Relaxed structures: C6H8Cl2N2Pd

Biaxial strain was applied to C6H8Cl2N2Pd in the (010) plane. Positive strain is tensile. The atoms and the rest of the lattice relaxed, so that the only stress is the imposed one.

C6H8Cl2N2Pd (P2/c), relaxed in r2SCAN+rVV10:
{"group": "P2/c", "cell": {"a": 6.91, "b": 10.362, "c": 6.579, "beta": 116.12}, "sites": [["C", "4g", 0.2775, 0.1128, 0.1799], ["C", "4g", 0.3892, 0.0028, 0.7147], ["C", "4g", 0.3901, 0.2283, 0.2162], ["Cl", "4g", 0.2294, 0.3485, 0.6626], ["H", "4g", 0.1048, 0.1146, 0.1264], ["H", "4g", 0.1567, 0.3617, 0.0351], ["H", "4g", 0.2274, 0.3605, 0.3108], ["H", "4g", 0.3053, 0.0941, 0.6897], ["N", "4g", 0.285, 0.3524, 0.1914], ["Pd", "2f", 0.5, 0.4981, 0.25]]}

C6H8Cl2N2Pd (P2/c), relaxed in rVV10:
{"group": "P2/c", "cell": {"a": 6.859, "b": 10.404, "c": 6.646, "beta": 115.28}, "sites": [["C", "4g", 0.2755, 0.1106, 0.1794], ["C", "4g", 0.3881, 0.0053, 0.7142], ["C", "4g", 0.389, 0.2263, 0.2162], ["Cl", "4g", 0.2262, 0.345, 0.6624], ["H", "4g", 0.1013, 0.1121, 0.1255], ["H", "4g", 0.1514, 0.3598, 0.0402], ["H", "4g", 0.2262, 0.3586, 0.3151], ["H", "4g", 0.3034, 0.0967, 0.6886], ["N", "4g", 0.2822, 0.3507, 0.1933], ["Pd", "2f", 0.5, 0.499, 0.25]]}

C6H8Cl2N2Pd (P2/c), -1% biaxial strain in the (010) plane, relaxed in r2SCAN+rVV10:
{"group": "P2/c", "cell": {"a": 6.862, "b": 10.379, "c": 6.502, "beta": 116.13}, "sites": [["C", "4g", 0.2761, 0.1134, 0.1797], ["C", "4g", 0.3885, 0.0019, 0.7146], ["C", "4g", 0.3894, 0.2287, 0.2162], ["Cl", "4g", 0.2293, 0.3481, 0.6641], ["H", "4g", 0.1022, 0.1152, 0.1261], ["H", "4g", 0.1544, 0.362, 0.0337], ["H", "4g", 0.2266, 0.3606, 0.313], ["H", "4g", 0.3042, 0.0931, 0.6897], ["N", "4g", 0.284, 0.3526, 0.1916], ["Pd", "2f", 0.5, 0.498, 0.25]]}

C6H8Cl2N2Pd (P2/c), -1% biaxial strain in the (010) plane, relaxed in rVV10:
{"group": "P2/c", "cell": {"a": 6.789, "b": 10.427, "c": 6.581, "beta": 115.27}, "sites": [["C", "4g", 0.2732, 0.1111, 0.1782], ["C", "4g", 0.387, 0.0044, 0.7135], ["C", "4g", 0.3879, 0.2266, 0.2158], ["Cl", "4g", 0.2262, 0.3442, 0.6643], ["H", "4g", 0.0971, 0.1127, 0.1233], ["H", "4g", 0.1486, 0.36, 0.0383], ["H", "4g", 0.2237, 0.3585, 0.3158], ["H", "4g", 0.3014, 0.0957, 0.6874], ["N", "4g", 0.2805, 0.3508, 0.1929], ["Pd", "2f", 0.5, 0.4988, 0.25]]}

C6H8Cl2N2Pd (P2/c), +1% biaxial strain in the (010) plane, relaxed in r2SCAN+rVV10:
{"group": "P2/c", "cell": {"a": 7.001, "b": 10.351, "c": 6.633, "beta": 116.13}, "sites": [["C", "4g", 0.2799, 0.1152, 0.1771], ["C", "4g", 0.3904, 0.0005, 0.7135], ["C", "4g", 0.3912, 0.2308, 0.2144], ["Cl", "4g", 0.2299, 0.3471, 0.6556], ["H", "4g", 0.1089, 0.1171, 0.1212], ["H", "4g", 0.1633, 0.364, 0.0286], ["H", "4g", 0.2246, 0.3633, 0.3001], ["H", "4g", 0.3074, 0.0919, 0.6873], ["N", "4g", 0.2864, 0.355, 0.186], ["Pd", "2f", 0.5, 0.4994, 0.75]]}

C6H8Cl2N2Pd (P2/c), +1% biaxial strain in the (010) plane, relaxed in rVV10:
{"group": "P2/c", "cell": {"a": 6.926, "b": 10.386, "c": 6.714, "beta": 115.27}, "sites": [["C", "4g", 0.2775, 0.1117, 0.178], ["C", "4g", 0.3891, 0.0044, 0.7136], ["C", "4g", 0.3899, 0.2276, 0.2153], ["Cl", "4g", 0.2263, 0.3443, 0.6578], ["H", "4g", 0.1047, 0.1133, 0.123], ["H", "4g", 0.1555, 0.3611, 0.0381], ["H", "4g", 0.2255, 0.3602, 0.3092], ["H", "4g", 0.3051, 0.096, 0.6873], ["N", "4g", 0.2835, 0.3522, 0.1906], ["Pd", "2f", 0.5, 0.4994, 0.75]]}

C6H8Cl2N2Pd (P2/c), +2% biaxial strain in the (010) plane, relaxed in r2SCAN+rVV10:
{"group": "P2/c", "cell": {"a": 7.07, "b": 10.333, "c": 6.699, "beta": 116.13}, "sites": [["C", "4g", 0.2819, 0.1153, 0.1768], ["C", "4g", 0.3914, 0.0006, 0.7134], ["C", "4g", 0.3921, 0.2311, 0.2142], ["Cl", "4g", 0.2308, 0.347, 0.6531], ["H", "4g", 0.1125, 0.1172, 0.1207], ["H", "4g", 0.1669, 0.3644, 0.0285], ["H", "4g", 0.2254, 0.3639, 0.2967], ["H", "4g", 0.3091, 0.0922, 0.687], ["N", "4g", 0.2879, 0.3555, 0.1849], ["Pd", "2f", 0.5, 0.4987, 0.75]]}

C6H8Cl2N2Pd (P2/c), +2% biaxial strain in the (010) plane, relaxed in rVV10:
{"group": "P2/c", "cell": {"a": 6.995, "b": 10.367, "c": 6.781, "beta": 115.27}, "sites": [["C", "4g", 0.2796, 0.1119, 0.178], ["C", "4g", 0.3901, 0.0044, 0.7137], ["C", "4g", 0.3909, 0.2281, 0.2151], ["Cl", "4g", 0.2268, 0.3442, 0.6549], ["H", "4g", 0.1084, 0.1135, 0.1229], ["H", "4g", 0.1588, 0.3616, 0.0384], ["H", "4g", 0.2268, 0.361, 0.3066], ["H", "4g", 0.3069, 0.0962, 0.6873], ["N", "4g", 0.285, 0.3528, 0.1898], ["Pd", "2f", 0.5, 0.4986, 0.75]]}

C6H8Cl2N2Pd (P2/c), +2% biaxial strain in the (010) plane, other dimensions held, relaxed in r2SCAN+rVV10:
{"group": "P2/c", "cell": {"a": 7.07, "b": 10.372, "c": 6.699, "beta": 116.13}, "sites": [["C", "4g", 0.2824, 0.1145, 0.1798], ["C", "4g", 0.3916, 0.001, 0.7148], ["C", "4g", 0.3923, 0.2299, 0.2157], ["Cl", "4g", 0.2319, 0.349, 0.657], ["H", "4g", 0.1134, 0.1163, 0.1262], ["H", "4g", 0.1649, 0.3629, 0.0342], ["H", "4g", 0.23, 0.3623, 0.3041], ["H", "4g", 0.3095, 0.0923, 0.6897], ["N", "4g", 0.2886, 0.3539, 0.1889], ["Pd", "2f", 0.5, 0.4994, 0.25]]}

C6H8Cl2N2Pd (P2/c), +2% biaxial strain in the (010) plane, other dimensions held, relaxed in rVV10:
{"group": "P2/c", "cell": {"a": 6.995, "b": 10.402, "c": 6.781, "beta": 115.27}, "sites": [["C", "4g", 0.2797, 0.1127, 0.1786], ["C", "4g", 0.3902, 0.0032, 0.714], ["C", "4g", 0.3909, 0.2286, 0.2154], ["Cl", "4g", 0.2273, 0.3446, 0.6554], ["H", "4g", 0.1086, 0.1144, 0.124], ["H", "4g", 0.1586, 0.3616, 0.0392], ["H", "4g", 0.2274, 0.3611, 0.3076], ["H", "4g", 0.3069, 0.0946, 0.6878], ["N", "4g", 0.2851, 0.3529, 0.1904], ["Pd", "2f", 0.5, 0.4988, 0.75]]}
